MgEr4Ni (F-43m)

The starting structure is Materials Project mp-1212947.

Method
VASP relaxed the atoms and the lattice in PBE, with PBE PAW potentials (Mg, Ni_pv, Er_3), a 520 eV cutoff, Gaussian smearing of 0.1 eV and 4×4×4 k-points along the computed cell's own vectors. The spins are collinear and spin–orbit coupling is left out, so no moment has an orbital part. An atom's moment is the part within a sphere round it, so the atoms' moments needn't add up to the cell's.

Computing times, on virtual CPUs of a shared server
Method | k-points | Work | Runs | Total CPU time
PBE (VASP) | 4×4×4 | 1 cell of 24 atoms, relaxed | 4 | 10 h
A total includes any relaxation, mostly from another method's geometry, and further runs for band edges, spin states, other properties or references, whose cells and meshes can differ.

The 4f electrons of Er are frozen in the core, as in Er³⁺, so no computed moment includes theirs. By Hund's rules the free ion has 9 μB, from spin and orbit together, and a crystal's field can lower that. The PBE formation energy is against the pure elements, each relaxed by the same method, and has no fitted corrections. In a test on known compounds, such values lay typically 0.05 eV per atom from measured enthalpies, and over 0.18 in one case of ten. It doesn't show whether the crystal is stable against other compounds.

Structure
The crystal is cubic (F-43m). Its 24-atom cell in JSON:
{"lattice_angstrom": [[0.0, 6.735, 6.735], [6.735, 0.0, 6.735], [6.735, 6.735, 0.0]], "species": ["Mg", "Mg", "Mg", "Mg", "Ni", "Ni", "Ni", "Ni", "Er", "Er", "Er", "Er", "Er", "Er", "Er", "Er", "Er", "Er", "Er", "Er", "Er", "Er", "Er", "Er"], "fractional": [[0.6704, 0.9888, 0.6704], [0.6704, 0.6704, 0.6704], [0.9888, 0.6704, 0.6704], [0.6704, 0.6704, 0.9888], [0.1082, 0.6753, 0.1082], [0.1082, 0.1082, 0.1082], [0.6753, 0.1082, 0.1082], [0.1082, 0.1082, 0.6753], [0.685, 0.315, 0.315], [0.315, 0.685, 0.685], [0.315, 0.315, 0.685], [0.685, 0.685, 0.315], [0.685, 0.315, 0.685], [0.315, 0.685, 0.315], [0.904, 0.2879, 0.904], [0.904, 0.904, 0.904], [0.2879, 0.904, 0.904], [0.904, 0.904, 0.2879], [0.0624, 0.4376, 0.4376], [0.4376, 0.0624, 0.0624], [0.4376, 0.4376, 0.0624], [0.0624, 0.0624, 0.4376], [0.0624, 0.4376, 0.0624], [0.4376, 0.0624, 0.4376]]}

Spin moments in μB, without the 4f electrons of Er, in the same order of atoms:
PBE: 0.00 0.00 0.00 0.00 0.00 0.00 0.00 0.00 0.00 0.00 0.00 0.00 0.00 0.00 0.00 0.00 0.00 0.00 0.00 0.00 0.00 0.00 0.00 0.00

Results
Property | Method and value
Net spin moment of the 24-atom cell, without the 4f electrons of Er | PBE gives 0.00 μB
Formation energy | PBE gives −0.217 eV/atom
Volume | PBE gives 25.46 Å³ per atom

In PBE the state given has no atom with a moment of 0.1 μB or more, and no gap or one of under 0.1 eV. Its spins started with sizes of 1.5 μB on Ni. The crystal was first relaxed from a start with parallel spins, and two other patterns of signs were then tried at that geometry. Both ended with much the same moments as the first. An order that wasn't tried may lie lower. The relaxation kept the symmetry of the atoms and their starting spins. Any distortions of under 0.02 Å were then averaged out.

Experiment
The measured lattice constant a is 13.543 Å (Tuncel et al., 2009), while PBE gives 13.470 Å.